Relaxed structures: WMo3N4

In WMo3N4, one N atom in 16 (next to 6 Mo) was replaced by C or P. All runs used one cell of 32 atoms, in which the atoms and the lattice relaxed.

C substituting for N (next to 6 Mo) in WMo3N4 (P-3m1), 1 in 16, relaxed in PBEsol (VASP):
{"group": "P3m1", "cell": {"a": 5.673, "c": 11.36}, "sites": [["C", "1a", 0, 0, 0.872], ["Mo", "1c", "2/3", "1/3", 0], ["Mo", "1c", "2/3", "1/3", 0.2485], ["Mo", "1c", "2/3", "1/3", 0.7519], ["Mo", "3d", 0.1649, 0.3298, 0.9989], ["Mo", "3d", 0.1665, 0.3331, 0.7515], ["Mo", "3d", 0.1668, 0.3335, 0.2485], ["N", "1a", 0, 0, 0.6294], ["N", "1b", "1/3", "2/3", 0.1309], ["N", "1b", "1/3", "2/3", 0.3717], ["N", "3d", 0.0009, 0.5004, 0.8719], ["N", "3d", 0.3333, 0.1667, 0.3708], ["N", "3d", 0.3334, 0.1667, 0.1282], ["N", "3d", 0.5011, 0.0021, 0.6289], ["W", "1c", "2/3", "1/3", 0.5002], ["W", "3d", 0.1667, 0.3334, 0.4999]]}

P substituting for N (next to 6 Mo) in WMo3N4 (P-3m1), 1 in 16, relaxed in PBEsol (VASP):
{"group": "P3m1", "cell": {"a": 5.721, "c": 11.47}, "sites": [["Mo", "1c", "2/3", "1/3", 0.0019], ["Mo", "1c", "2/3", "1/3", 0.2497], ["Mo", "1c", "2/3", "1/3", 0.7514], ["Mo", "3d", 0.1659, 0.3319, 0.2511], ["Mo", "3d", 0.1734, 0.3467, 0.7447], ["Mo", "3d", 0.1777, 0.3553, 0.0063], ["N", "1a", 0, 0, 0.6252], ["N", "1b", "1/3", "2/3", 0.1399], ["N", "1b", "1/3", "2/3", 0.3722], ["N", "3d", 0.0041, 0.5021, 0.8694], ["N", "3d", 0.3331, 0.1665, 0.3709], ["N", "3d", 0.3356, 0.1678, 0.1296], ["N", "3d", 0.5029, 0.0057, 0.6235], ["P", "1a", 0, 0, 0.8778], ["W", "1c", "2/3", "1/3", 0.4984], ["W", "3d", 0.1667, 0.3335, 0.499]]}
